Pt2NiZn (Pmmm)

Pt2NiZn was modelled from Pt2CuZn (I4/mmm) by relaxing it anew from a structure of space group Pmmm, then replacing Cu by Ni.

PBEsol: plane-wave DFT (VASP), gave the structure
MACE-MPA-0: machine-learned potential, relaxed for itself
SCAN+rVV10: meta-GGA DFT (VASP), relaxed for itself

Computing times, on virtual CPUs of a shared Intel Xeon server
Method | k-points | One run
PBEsol (VASP) | 14×11×7 | not given
SCAN+rVV10 (VASP) | 14×11×7 | not given
MACE-MPA-0 | n/a | under 1 s on 1 CPU
PBEsol+DMFT (w2dynamics) | 18×14×8 | 7.8 min on 8 CPUs
One run is the wall time to compute the 4-atom cell from scratch, at fixed geometry with those k-points, plus any analysis of its bands, orbitals and charges, which differs between methods. DMFT's k-points and times are for primitive cells, which can have fewer atoms, and one run covers its bands and all the iterations of its loop.

SCAN+rVV10 is the meta-GGA SCAN with nonlocal correlation for dispersion forces. The density of states is a broadened average over interpolated bands, and can be 20% or more from the value at the Fermi level itself. Bulk Pt2NiZn was computed with parallel spins. At its relaxed geometry under PBEsol, the lower of two antiparallel starts ends within 15 meV per magnetic atom, so the true order is left open.

Formation energy (eV/atom): PBEsol gives −0.290, MACE-MPA-0 gives −0.306, SCAN+rVV10 gives −0.398
Spin moment per atom (μB): PBEsol gives 0.23, SCAN+rVV10 gives 0.33
Volume per atom (Å³): PBEsol gives 13.43, MACE-MPA-0 gives 13.96, SCAN+rVV10 gives 13.23
Bulk modulus (GPa): PBEsol gives 225, MACE-MPA-0 gives 185
Density of states at E_F (states/eV per atom): PBEsol gives 1.07, SCAN+rVV10 gives 0.51
Shear modulus (GPa): PBEsol gives 78, MACE-MPA-0 gives 65
Debye temperature from elasticity (K): PBEsol gives 312, MACE-MPA-0 gives 287
Highest phonon at Γ (cm⁻¹): PBEsol gives 235, MACE-MPA-0 gives 189

It has no band gap in PBEsol, and the states at the Fermi level are mainly Ni d and Pt d. Dynamical mean-field theory (PBEsol+DMFT in w2dynamics; U = 8.5 eV and J = 0.93 eV on Ni d) describes the paramagnet at 600 K. Such results depend on U and J. The paramagnet is a Fermi liquid. It has a mass enhancement of 2.0 and no large unscreened d moment.

At 0 K, PBEsol finds no imaginary vibration at the zone centre.

The crystal is orthorhombic, Pmmm (No. 47), with a = 2.754 Å, b = 3.547 Å, c = 5.500 Å. Its sites are Ni 1f (1/2, 1/2, 0); Zn 1h (1/2, 1/2, 1/2); Pt 2q (0, 0, 0.245).